Monoclinic In2Al2GaN5 from first principles

In2Al2GaN5 was built from In2Ga3As5 (C2; itself made from GaAs by substitution) by replacing 66.7% of the Ga by Al in an ordered pattern, then replacing As by N.

Method
The geometry is from PBEsol (Quantum ESPRESSO, 50 Ry cutoff) under symmetry constraints. Single-point runs followed with the hybrid HSE06@PBE (GPAW). Values from the machine-learned potential PET-OMat-S follow a separate relaxation.

Computing times, on virtual CPUs of a shared server
Method | k-points | One run
PBEsol (Quantum ESPRESSO) | 6×6×5 | 97 s on 8 CPUs
HSE06@PBE (GPAW) | 4×4×3 | not given
PET-OMat-S | n/a | under 1 s on 1 CPU
One run is the wall time to compute the 10-atom cell from scratch, at fixed geometry with those k-points, plus any analysis of its bands, orbitals and charges, which differs between methods.

Properties
Property | PBEsol | HSE06@PBE | PET-OMat-S
Band gap (eV) | 1.42 | 2.61 | n/a
Formation energy (eV/atom) | −0.702 | n/a | −0.639
Volume per atom (Å³) | 12.42 | n/a | 12.80
Bulk modulus (GPa) | n/a | n/a | 154

In PBEsol the gap is direct; the valence edge is mainly N p; the conduction edge is mainly N s and In s.

Stability
At 0 K, PET-OMat-S finds no imaginary vibration in a supercell of 80 atoms.

Structure
The crystal is monoclinic, C2 (No. 5), with a = 10.292 Å, b = 4.647 Å, c = 7.290 Å, β = 134.6°. Its sites are Al 4c (0.3938, 0.400, 0.193); Ga 2a (0, 0.402, 0); N 4c (0.1923, 0.170, 0.072), 4c (0.0756, 0.656, 0.274), 2b (0, 0.094, 1/2); In 4c (0.2006, 0.401, 0.607). Al has 4 N at 1.89 to 1.92 Å; In has 4 N at 2.13 to 2.15 Å; Ga has 4 N at 1.95 to 1.97 Å.